Relaxed structures: HfS2

One point defect at a time was put into a sheet of HfS2: S vacancy; Hf vacancy. The perfect cell has 36 atoms. Its lattice was held, and the atoms relaxed.

A neutral S vacancy in a sheet of HfS2, 36-atom cell, spin-polarized, relaxed in PBE (VASP):
35
Lattice="-10.9295 6.3101 0 0 -12.6202 0 0 0 15.9081" pbc="T T F"
S -1.822 -5.258 6.393
S -5.465 1.052 6.393
S -3.589 -8.445 6.456
S -7.254 -8.331 6.533
S -5.52 -5.328 6.533
S -10.842 -2.116 6.533
S -7.374 -2.116 6.533
S -3.697 -2.135 6.456
S -0.033 -2.021 6.533
S -1.766 0.982 6.533
S -9.108 1.114 6.456
Hf -1.786 -9.486 7.924
Hf -3.551 -6.338 7.9
Hf -0.021 -6.216 7.9
Hf -5.5 -3.175 7.924
Hf -1.892 -3.221 7.9
Hf -3.735 -0.028 7.9
Hf -7.265 0.094 7.9
Hf -5.394 3.09 7.9
Hf -9.108 3.196 7.924
Hf -7.006 -6.472 8.18
Hf -9.108 -2.832 8.18
Hf -0.28 -0.162 8.18
S -9.108 -7.275 9.338
S -10.854 -4.25 9.338
S -7.362 -4.25 9.338
S -1.799 -7.364 9.374
S -3.656 -4.225 9.374
S -0.009 -4.186 9.374
S -5.487 -1.054 9.374
S -7.277 2.124 9.374
S -3.63 2.085 9.374
S -5.305 -7.454 9.51
S -1.981 -1.144 9.51
S -9.108 -0.868 9.51

A neutral Hf vacancy in a sheet of HfS2, 36-atom cell, relaxed in PBE (VASP):
35
Lattice="-10.9295 6.3101 0 0 -12.6202 0 0 0 15.9081" pbc="T T F"
S -8.888 -5.121 5.975
S -0.16 -8.301 6.388
S -5.351 -5.155 6.384
S -7.149 -2.04 6.384
S -7.278 4.028 6.388
S -3.709 -8.367 6.471
S -9.109 0.988 6.471
S -1.827 -5.048 6.701
S -5.294 0.958 6.701
S -3.461 -1.988 6.819
S -1.42 -11.574 7.16
S -10.743 4.573 7.16
Hf -7.377 -6.282 7.472
Hf -9.139 -3.231 7.472
Hf -1.96 -9.246 7.964
Hf -0.014 -6.307 7.964
Hf -3.708 -6.218 7.964
Hf -5.478 -3.152 7.964
Hf -7.248 -0.087 7.964
Hf -8.996 2.942 7.964
Hf -5.478 3.158 7.964
Hf -1.818 -3.073 8.455
Hf -3.58 -0.022 8.455
S -0.214 -10.877 8.767
S -9.536 5.27 8.767
S -7.495 -4.317 9.108
S -5.662 -7.262 9.226
S -9.13 -1.256 9.226
S -3.678 -10.332 9.539
S -1.847 -7.292 9.456
S -3.808 -4.264 9.544
S -5.606 -1.149 9.544
S -10.796 1.997 9.539
S -7.248 2.062 9.456
S -2.068 -1.183 9.953
